Relaxed structures: Li2RhGa

Biaxial strain was applied to Li2RhGa in the (001) plane. Positive strain is tensile. The atoms and the rest of the lattice relaxed, so that the only stress is the imposed one.

Li2RhGa (F-43m), relaxed in PBEsol (GPAW):
{"group": "F-43m", "cell": {"a": 5.945}, "sites": [["Ga", "4c", 0.25, 0.25, 0.25], ["Li", "4b", 0, 0, 0.5], ["Li", "4d", 0.25, 0.25, 0.75], ["Rh", "4a", 0, 0, 0]]}

Li2RhGa (F-43m), relaxed in N12 (VASP):
{"group": "F-43m", "cell": {"a": 5.914}, "sites": [["Ga", "4d", 0.25, 0.25, 0.75], ["Li", "4b", 0, 0, 0.5], ["Li", "4c", 0.25, 0.25, 0.25], ["Rh", "4a", 0, 0, 0]]}

Li2RhGa (F-43m), relaxed in HSE06 (VASP):
{"group": "F-43m", "cell": {"a": 5.944}, "sites": [["Ga", "4d", 0.25, 0.25, 0.75], ["Li", "4b", 0, 0, 0.5], ["Li", "4c", 0.25, 0.25, 0.25], ["Rh", "4a", 0, 0, 0]]}

Li2RhGa (F-43m), relaxed in HSE12s (VASP):
{"group": "F-43m", "cell": {"a": 5.932}, "sites": [["Ga", "4d", 0.25, 0.25, 0.75], ["Li", "4b", 0, 0, 0.5], ["Li", "4c", 0.25, 0.25, 0.25], ["Rh", "4a", 0, 0, 0]]}

Li2RhGa (F-43m), -2.4% biaxial strain in the (001) plane, relaxed in PBEsol (GPAW):
{"group": "I-4m2", "cell": {"a": 4.103, "c": 6.151}, "sites": [["Ga", "2d", 0, 0.5, 0.75], ["Li", "2b", 0, 0, 0.5], ["Li", "2c", 0, 0.5, 0.25], ["Rh", "2a", 0, 0, 0]]}

Li2RhGa (F-43m), -2.4% biaxial strain in the (001) plane, relaxed in N12 (VASP):
{"group": "I-4m2", "cell": {"a": 4.082, "c": 6.119}, "sites": [["Ga", "2d", 0, 0.5, 0.75], ["Li", "2b", 0, 0, 0.5], ["Li", "2c", 0, 0.5, 0.25], ["Rh", "2a", 0, 0, 0]]}

Li2RhGa (F-43m), -2.4% biaxial strain in the (001) plane, relaxed in HSE06 (VASP):
{"group": "I-4m2", "cell": {"a": 4.102, "c": 6.184}, "sites": [["Ga", "2d", 0, 0.5, 0.75], ["Li", "2b", 0, 0, 0.5], ["Li", "2c", 0, 0.5, 0.25], ["Rh", "2a", 0, 0, 0]]}

Li2RhGa (F-43m), -2.4% biaxial strain in the (001) plane, relaxed in HSE12s (VASP):
{"group": "I-4m2", "cell": {"a": 4.094, "c": 6.172}, "sites": [["Ga", "2d", 0, 0.5, 0.75], ["Li", "2b", 0, 0, 0.5], ["Li", "2c", 0, 0.5, 0.25], ["Rh", "2a", 0, 0, 0]]}

Li2RhGa (F-43m), -2.4% biaxial strain in the (001) plane, relaxed in rev-vdW-DF2 (CP2K):
{"group": "I-4m2", "cell": {"a": 4.128, "c": 6.192}, "sites": [["Ga", "2d", 0, 0.5, 0.75], ["Li", "2b", 0, 0, 0.5], ["Li", "2c", 0, 0.5, 0.25], ["Rh", "2a", 0, 0, 0]]}

Li2RhGa (F-43m), -1.2% biaxial strain in the (001) plane, relaxed in PBEsol (GPAW):
{"group": "I-4m2", "cell": {"a": 4.153, "c": 6.039}, "sites": [["Ga", "2d", 0, 0.5, 0.75], ["Li", "2b", 0, 0, 0.5], ["Li", "2c", 0, 0.5, 0.25], ["Rh", "2a", 0, 0, 0]]}

Li2RhGa (F-43m), -1.2% biaxial strain in the (001) plane, relaxed in N12 (VASP):
{"group": "I-4m2", "cell": {"a": 4.132, "c": 6.009}, "sites": [["Ga", "2d", 0, 0.5, 0.75], ["Li", "2b", 0, 0, 0.5], ["Li", "2c", 0, 0.5, 0.25], ["Rh", "2a", 0, 0, 0]]}

Li2RhGa (F-43m), -1.2% biaxial strain in the (001) plane, relaxed in HSE06 (VASP):
{"group": "I-4m2", "cell": {"a": 4.153, "c": 6.072}, "sites": [["Ga", "2d", 0, 0.5, 0.75], ["Li", "2b", 0, 0, 0.5], ["Li", "2c", 0, 0.5, 0.25], ["Rh", "2a", 0, 0, 0]]}

Li2RhGa (F-43m), -1.2% biaxial strain in the (001) plane, relaxed in HSE12s (VASP):
{"group": "I-4m2", "cell": {"a": 4.145, "c": 6.059}, "sites": [["Ga", "2d", 0, 0.5, 0.75], ["Li", "2b", 0, 0, 0.5], ["Li", "2c", 0, 0.5, 0.25], ["Rh", "2a", 0, 0, 0]]}

Li2RhGa (F-43m), -1.2% biaxial strain in the (001) plane, relaxed in rev-vdW-DF2 (CP2K):
{"group": "I-4m2", "cell": {"a": 4.179, "c": 6.079}, "sites": [["Ga", "2d", 0, 0.5, 0.75], ["Li", "2b", 0, 0, 0.5], ["Li", "2c", 0, 0.5, 0.25], ["Rh", "2a", 0, 0, 0]]}

Li2RhGa (F-43m), +1.2% biaxial strain in the (001) plane, relaxed in PBEsol (GPAW):
{"group": "I-4m2", "cell": {"a": 4.254, "c": 5.86}, "sites": [["Ga", "2c", 0, 0.5, 0.25], ["Li", "2b", 0, 0, 0.5], ["Li", "2d", 0, 0.5, 0.75], ["Rh", "2a", 0, 0, 0]]}

Li2RhGa (F-43m), +1.2% biaxial strain in the (001) plane, relaxed in N12 (VASP):
{"group": "I-4m2", "cell": {"a": 4.232, "c": 5.827}, "sites": [["Ga", "2d", 0, 0.5, 0.75], ["Li", "2b", 0, 0, 0.5], ["Li", "2c", 0, 0.5, 0.25], ["Rh", "2a", 0, 0, 0]]}

Li2RhGa (F-43m), +1.2% biaxial strain in the (001) plane, relaxed in HSE06 (VASP):
{"group": "I-4m2", "cell": {"a": 4.254, "c": 5.831}, "sites": [["Ga", "2d", 0, 0.5, 0.75], ["Li", "2b", 0, 0, 0.5], ["Li", "2c", 0, 0.5, 0.25], ["Rh", "2a", 0, 0, 0]]}

Li2RhGa (F-43m), +1.2% biaxial strain in the (001) plane, relaxed in HSE12s (VASP):
{"group": "I-4m2", "cell": {"a": 4.245, "c": 5.818}, "sites": [["Ga", "2d", 0, 0.5, 0.75], ["Li", "2b", 0, 0, 0.5], ["Li", "2c", 0, 0.5, 0.25], ["Rh", "2a", 0, 0, 0]]}

Li2RhGa (F-43m), +1.2% biaxial strain in the (001) plane, relaxed in rev-vdW-DF2 (CP2K):
{"group": "I-4m2", "cell": {"a": 4.281, "c": 5.894}, "sites": [["Ga", "2d", 0, 0.5, 0.75], ["Li", "2b", 0, 0, 0.5], ["Li", "2c", 0, 0.5, 0.25], ["Rh", "2a", 0, 0, 0]]}

Li2RhGa (F-43m), +2.4% biaxial strain in the (001) plane, relaxed in PBEsol (GPAW):
{"group": "I-4m2", "cell": {"a": 4.305, "c": 5.779}, "sites": [["Ga", "2d", 0, 0.5, 0.75], ["Li", "2b", 0, 0, 0.5], ["Li", "2c", 0, 0.5, 0.25], ["Rh", "2a", 0, 0, 0]]}

Li2RhGa (F-43m), +2.4% biaxial strain in the (001) plane, relaxed in LDA (VASP):
{"group": "I-4m2", "cell": {"a": 4.237, "c": 5.685}, "sites": [["Ga", "2d", 0, 0.5, 0.75], ["Li", "2b", 0, 0, 0.5], ["Li", "2c", 0, 0.5, 0.25], ["Rh", "2a", 0, 0, 0]]}

Li2RhGa (F-43m), +2.4% biaxial strain in the (001) plane, relaxed in N12 (VASP):
{"group": "I-4m2", "cell": {"a": 4.282, "c": 5.746}, "sites": [["Ga", "2d", 0, 0.5, 0.75], ["Li", "2b", 0, 0, 0.5], ["Li", "2c", 0, 0.5, 0.25], ["Rh", "2a", 0, 0, 0]]}

Li2RhGa (F-43m), +2.4% biaxial strain in the (001) plane, relaxed in r2SCAN (GPAW):
{"group": "I-4m2", "cell": {"a": 4.312, "c": 5.792}, "sites": [["Ga", "2d", 0, 0.5, 0.75], ["Li", "2b", 0, 0, 0.5], ["Li", "2c", 0, 0.5, 0.25], ["Rh", "2a", 0, 0, 0]]}

Li2RhGa (F-43m), +2.4% biaxial strain in the (001) plane, relaxed in HSE06 (VASP):
{"group": "I-4m2", "cell": {"a": 4.304, "c": 5.755}, "sites": [["Ga", "2d", 0, 0.5, 0.75], ["Li", "2b", 0, 0, 0.5], ["Li", "2c", 0, 0.5, 0.25], ["Rh", "2a", 0, 0, 0]]}

Li2RhGa (F-43m), +2.4% biaxial strain in the (001) plane, relaxed in HSE12s (VASP):
{"group": "I-4m2", "cell": {"a": 4.296, "c": 5.743}, "sites": [["Ga", "2d", 0, 0.5, 0.75], ["Li", "2b", 0, 0, 0.5], ["Li", "2c", 0, 0.5, 0.25], ["Rh", "2a", 0, 0, 0]]}

Li2RhGa (F-43m), +2.4% biaxial strain in the (001) plane, relaxed in rev-vdW-DF2 (CP2K):
{"group": "I-4m2", "cell": {"a": 4.331, "c": 5.81}, "sites": [["Ga", "2d", 0, 0.5, 0.75], ["Li", "2b", 0, 0, 0.5], ["Li", "2c", 0, 0.5, 0.25], ["Rh", "2a", 0, 0, 0]]}

Li2RhGa (F-43m), +2.4% biaxial strain in the (001) plane, other dimensions held, relaxed in PBEsol (GPAW):
{"group": "I-4m2", "cell": {"a": 4.305, "c": 5.945}, "sites": [["Ga", "2d", 0, 0.5, 0.75], ["Li", "2b", 0, 0, 0.5], ["Li", "2c", 0, 0.5, 0.25], ["Rh", "2a", 0, 0, 0]]}

Li2RhGa (F-43m), +2.4% biaxial strain in the (001) plane, other dimensions held, relaxed in N12 (VASP):
{"group": "I-4m2", "cell": {"a": 4.282, "c": 5.914}, "sites": [["Ga", "2d", 0, 0.5, 0.75], ["Li", "2b", 0, 0, 0.5], ["Li", "2c", 0, 0.5, 0.25], ["Rh", "2a", 0, 0, 0]]}

Li2RhGa (F-43m), +2.4% biaxial strain in the (001) plane, other dimensions held, relaxed in HSE06 (VASP):
{"group": "I-4m2", "cell": {"a": 4.304, "c": 5.944}, "sites": [["Ga", "2d", 0, 0.5, 0.75], ["Li", "2b", 0, 0, 0.5], ["Li", "2c", 0, 0.5, 0.25], ["Rh", "2a", 0, 0, 0]]}

Li2RhGa (F-43m), +2.4% biaxial strain in the (001) plane, other dimensions held, relaxed in HSE12s (VASP):
{"group": "I-4m2", "cell": {"a": 4.296, "c": 5.932}, "sites": [["Ga", "2d", 0, 0.5, 0.75], ["Li", "2b", 0, 0, 0.5], ["Li", "2c", 0, 0.5, 0.25], ["Rh", "2a", 0, 0, 0]]}

Li2RhGa (F-43m), +2.4% biaxial strain in the (001) plane, other dimensions held, relaxed in rev-vdW-DF2 (CP2K):
{"group": "I-4m2", "cell": {"a": 4.331, "c": 5.982}, "sites": [["Ga", "2d", 0, 0.5, 0.75], ["Li", "2b", 0, 0, 0.5], ["Li", "2c", 0, 0.5, 0.25], ["Rh", "2a", 0, 0, 0]]}
